Relaxed structures: Ta2Ni5Pd5

A uniaxial stress strained Ta2Ni5Pd5 along [010]. Positive strain is tensile. Indices refer to the conventional cell of the ordered crystal (Pmmm). The atoms and the rest of the lattice relaxed, so that the only stress is the imposed one.

Ta2Ni5Pd5 (Pmmm), relaxed in BEEF-vdW (VASP):
{"group": "Pmmm", "cell": {"a": 3.773, "b": 3.895, "c": 11.471}, "sites": [["Ni", "1f", 0.5, 0.5, 0], ["Ni", "2s", 0.5, 0, 0.1538], ["Ni", "2t", 0.5, 0.5, 0.333], ["Pd", "1g", 0, 0.5, 0.5], ["Pd", "2q", 0, 0, 0.332], ["Pd", "2r", 0, 0.5, 0.1641], ["Ta", "1a", 0, 0, 0], ["Ta", "1d", 0.5, 0, 0.5]]}

Ta2Ni5Pd5 (Pmmm), -1% uniaxial strain along [010], relaxed in r2SCAN (VASP):
{"group": "Pmmm", "cell": {"a": 3.733, "b": 3.81, "c": 11.345}, "sites": [["Ni", "1f", 0.5, 0.5, 0], ["Ni", "2s", 0.5, 0, 0.1544], ["Ni", "2t", 0.5, 0.5, 0.3316], ["Pd", "1g", 0, 0.5, 0.5], ["Pd", "2q", 0, 0, 0.3316], ["Pd", "2r", 0, 0.5, 0.1644], ["Ta", "1a", 0, 0, 0], ["Ta", "1d", 0.5, 0, 0.5]]}

Ta2Ni5Pd5 (Pmmm), -1% uniaxial strain along [010], relaxed in PBEsol (VASP):
{"group": "Pmmm", "cell": {"a": 3.715, "b": 3.782, "c": 11.271}, "sites": [["Ni", "1f", 0.5, 0.5, 0], ["Ni", "2s", 0.5, 0, 0.1556], ["Ni", "2t", 0.5, 0.5, 0.3313], ["Pd", "1g", 0, 0.5, 0.5], ["Pd", "2q", 0, 0, 0.3316], ["Pd", "2r", 0, 0.5, 0.1646], ["Ta", "1a", 0, 0, 0], ["Ta", "1d", 0.5, 0, 0.5]]}

Ta2Ni5Pd5 (Pmmm), -1% uniaxial strain along [010], relaxed in BEEF-vdW (VASP):
{"group": "Pmmm", "cell": {"a": 3.789, "b": 3.856, "c": 11.509}, "sites": [["Ni", "1f", 0.5, 0.5, 0], ["Ni", "2s", 0.5, 0, 0.1538], ["Ni", "2t", 0.5, 0.5, 0.3329], ["Pd", "1g", 0, 0.5, 0.5], ["Pd", "2q", 0, 0, 0.3321], ["Pd", "2r", 0, 0.5, 0.164], ["Ta", "1a", 0, 0, 0], ["Ta", "1d", 0.5, 0, 0.5]]}

Ta2Ni5Pd5 (Pmmm), -2% uniaxial strain along [010], relaxed in r2SCAN (VASP):
{"group": "Pmmm", "cell": {"a": 3.749, "b": 3.772, "c": 11.386}, "sites": [["Ni", "1f", 0.5, 0.5, 0], ["Ni", "2s", 0.5, 0, 0.1544], ["Ni", "2t", 0.5, 0.5, 0.3315], ["Pd", "1g", 0, 0.5, 0.5], ["Pd", "2q", 0, 0, 0.3317], ["Pd", "2r", 0, 0.5, 0.1644], ["Ta", "1a", 0, 0, 0], ["Ta", "1d", 0.5, 0, 0.5]]}

Ta2Ni5Pd5 (Pmmm), -2% uniaxial strain along [010], relaxed in PBEsol (VASP):
{"group": "Pmmm", "cell": {"a": 3.73, "b": 3.743, "c": 11.313}, "sites": [["Ni", "1f", 0.5, 0.5, 0], ["Ni", "2s", 0.5, 0, 0.1555], ["Ni", "2t", 0.5, 0.5, 0.3311], ["Pd", "1g", 0, 0.5, 0.5], ["Pd", "2q", 0, 0, 0.3317], ["Pd", "2r", 0, 0.5, 0.1645], ["Ta", "1a", 0, 0, 0], ["Ta", "1d", 0.5, 0, 0.5]]}

Ta2Ni5Pd5 (Pmmm), -2% uniaxial strain along [010], relaxed in BEEF-vdW (VASP):
{"group": "Pmmm", "cell": {"a": 3.805, "b": 3.817, "c": 11.549}, "sites": [["Ni", "1f", 0.5, 0.5, 0], ["Ni", "2s", 0.5, 0, 0.1537], ["Ni", "2t", 0.5, 0.5, 0.3328], ["Pd", "1g", 0, 0.5, 0.5], ["Pd", "2q", 0, 0, 0.3323], ["Pd", "2r", 0, 0.5, 0.1639], ["Ta", "1a", 0, 0, 0], ["Ta", "1d", 0.5, 0, 0.5]]}

Ta2Ni5Pd5 (Pmmm), -3% uniaxial strain along [010], relaxed in r2SCAN (VASP):
{"group": "Pmmm", "cell": {"a": 3.733, "b": 3.765, "c": 11.431}, "sites": [["Ni", "1f", 0.5, 0.5, 0], ["Ni", "2r", 0, 0.5, 0.1544], ["Ni", "2t", 0.5, 0.5, 0.3313], ["Pd", "1d", 0.5, 0, 0.5], ["Pd", "2q", 0, 0, 0.3319], ["Pd", "2s", 0.5, 0, 0.1643], ["Ta", "1a", 0, 0, 0], ["Ta", "1g", 0, 0.5, 0.5]]}

Ta2Ni5Pd5 (Pmmm), -3% uniaxial strain along [010], relaxed in PBEsol (VASP):
{"group": "Pmmm", "cell": {"a": 3.705, "b": 3.746, "c": 11.359}, "sites": [["Ni", "1f", 0.5, 0.5, 0], ["Ni", "2r", 0, 0.5, 0.1555], ["Ni", "2t", 0.5, 0.5, 0.3309], ["Pd", "1d", 0.5, 0, 0.5], ["Pd", "2q", 0, 0, 0.3319], ["Pd", "2s", 0.5, 0, 0.1644], ["Ta", "1a", 0, 0, 0], ["Ta", "1g", 0, 0.5, 0.5]]}

Ta2Ni5Pd5 (Pmmm), -3% uniaxial strain along [010], relaxed in BEEF-vdW (VASP):
{"group": "Pmmm", "cell": {"a": 3.778, "b": 3.822, "c": 11.593}, "sites": [["Ni", "1f", 0.5, 0.5, 0], ["Ni", "2r", 0, 0.5, 0.1537], ["Ni", "2t", 0.5, 0.5, 0.3327], ["Pd", "1d", 0.5, 0, 0.5], ["Pd", "2q", 0, 0, 0.3324], ["Pd", "2s", 0.5, 0, 0.1639], ["Ta", "1a", 0, 0, 0], ["Ta", "1g", 0, 0.5, 0.5]]}

Ta2Ni5Pd5 (Pmmm), -3% uniaxial strain along [010], other dimensions held, relaxed in r2SCAN (VASP):
{"group": "Pmmm", "cell": {"a": 3.717, "b": 3.733, "c": 11.307}, "sites": [["Ni", "1f", 0.5, 0.5, 0], ["Ni", "2s", 0.5, 0, 0.1555], ["Ni", "2t", 0.5, 0.5, 0.3306], ["Pd", "1g", 0, 0.5, 0.5], ["Pd", "2q", 0, 0, 0.3313], ["Pd", "2r", 0, 0.5, 0.1645], ["Ta", "1a", 0, 0, 0], ["Ta", "1d", 0.5, 0, 0.5]]}

Ta2Ni5Pd5 (Pmmm), -3% uniaxial strain along [010], other dimensions held, relaxed in PBEsol (VASP):
{"group": "Pmmm", "cell": {"a": 3.7, "b": 3.705, "c": 11.232}, "sites": [["Ni", "1f", 0.5, 0.5, 0], ["Ni", "2s", 0.5, 0, 0.1564], ["Ni", "2t", 0.5, 0.5, 0.3304], ["Pd", "1g", 0, 0.5, 0.5], ["Pd", "2q", 0, 0, 0.3313], ["Pd", "2r", 0, 0.5, 0.1646], ["Ta", "1a", 0, 0, 0], ["Ta", "1d", 0.5, 0, 0.5]]}

Ta2Ni5Pd5 (Pmmm), -3% uniaxial strain along [010], other dimensions held, relaxed in BEEF-vdW (VASP):
{"group": "Pmmm", "cell": {"a": 3.773, "b": 3.778, "c": 11.472}, "sites": [["Ni", "1f", 0.5, 0.5, 0], ["Ni", "2s", 0.5, 0, 0.1548], ["Ni", "2t", 0.5, 0.5, 0.3318], ["Pd", "1g", 0, 0.5, 0.5], ["Pd", "2q", 0, 0, 0.3318], ["Pd", "2r", 0, 0.5, 0.1641], ["Ta", "1a", 0, 0, 0], ["Ta", "1d", 0.5, 0, 0.5]]}
